Relaxed structures: ZrMoPI

In ZrMoPI, every I atom was replaced by Cl or Br. Each began in the structure of ZrMoPI, and the atoms and the lattice relaxed within its symmetry.

ZrMoPBr (Pmm2), held on the lattice of ZrMoPI, relaxed in PBE+D3(BJ) (GPAW):
{"group": "Pmm2", "cell": {"a": 3.396, "b": 3.554, "c": 6.807}, "sites": [["Br", "1b", 0, 0.5, 0.9904], ["Mo", "1a", 0, 0, 0.4285], ["P", "1d", 0.5, 0.5, 0.4896], ["Zr", "1c", 0.5, 0, 0.7582]]}
